Relaxed structures: NbWMoC3

The Nb and W atoms of NbWMoC3 were arranged in different patterns on the sites that they share. All patterns used one cell of 12 atoms with 4 of these sites, and the atoms and the lattice relaxed.

NbWMoC3 (P-6m2), P-6m2 order with 0% unlike pairs, relaxed in PBE (VASP):
{"group": "P-6m2", "cell": {"a": 2.96, "c": 17.131}, "sites": [["C", "1c", "1/3", "2/3", 0], ["C", "1d", "1/3", "2/3", 0.5], ["C", "2h", "1/3", "2/3", 0.1733], ["C", "2h", "1/3", "2/3", 0.3354], ["Mo", "2g", 0, 0, 0.2518], ["Nb", "2g", 0, 0, 0.0842], ["W", "2g", 0, 0, 0.417]]}
